Relaxed structures: Si4GeC3

In Si4GeC3, one Si atom in 16 was replaced by Al, Ga or Sb. All runs used one cell of 32 atoms, in which the atoms and the lattice relaxed.

Al substituting for Si in Si4GeC3 (P-43m), 1 in 16, relaxed in PBEsol (VASP):
{"group": "R3m", "cell": {"a": 13.26, "c": 7.991}, "sites": [["Al", "3a", 0, 0, 0.7125], ["C", "9b", 0.0885, 0.177, 0.668], ["C", "9b", 0.1663, 0.0831, 0.335], ["C", "18c", 0.0014, 0.2507, 0.0008], ["Ge", "3a", 0, 0, 0.0043], ["Ge", "9b", 0.1676, 0.3352, 0.336], ["Si", "9b", 0.0008, 0.5004, 0.7264], ["Si", "9b", 0.0762, 0.1524, 0.4245], ["Si", "9b", 0.1836, 0.0918, 0.0885], ["Si", "18c", 0.0167, 0.26, 0.7572]]}

Ga substituting for Si in Si4GeC3 (P-43m), 1 in 16, relaxed in PBEsol (VASP):
{"group": "R3m", "cell": {"a": 13.264, "c": 7.992}, "sites": [["C", "9b", 0.0894, 0.1787, 0.1667], ["C", "9b", 0.1659, 0.083, 0.835], ["C", "18c", 0.0014, 0.2506, 0.501], ["Ga", "3a", 0, 0, 0.2136], ["Ge", "3a", 0, 0, 0.5025], ["Ge", "9b", 0.1676, 0.3353, 0.8356], ["Si", "9b", 0.0007, 0.5003, 0.2262], ["Si", "9b", 0.0763, 0.1526, 0.925], ["Si", "9b", 0.1831, 0.0915, 0.589], ["Si", "18c", 0.0165, 0.2603, 0.2576]]}

Sb substituting for Si in Si4GeC3 (P-43m), 1 in 16, relaxed in PBEsol (VASP):
{"group": "R3m", "cell": {"a": 13.3, "c": 8.093}, "sites": [["C", "9b", 0.0918, 0.1837, 0.6615], ["C", "9b", 0.1671, 0.0836, 0.3343], ["C", "18c", 0.0021, 0.2507, 0.999], ["Ge", "3a", 0, 0, 0.0291], ["Ge", "9b", 0.1679, 0.3359, 0.3324], ["Sb", "3a", 0, 0, 0.7316], ["Si", "9b", 0.0768, 0.1536, 0.4202], ["Si", "9b", 0.1668, 0.3336, 0.0592], ["Si", "9b", 0.1867, 0.0934, 0.0916], ["Si", "18c", 0.0161, 0.2626, 0.758]]}
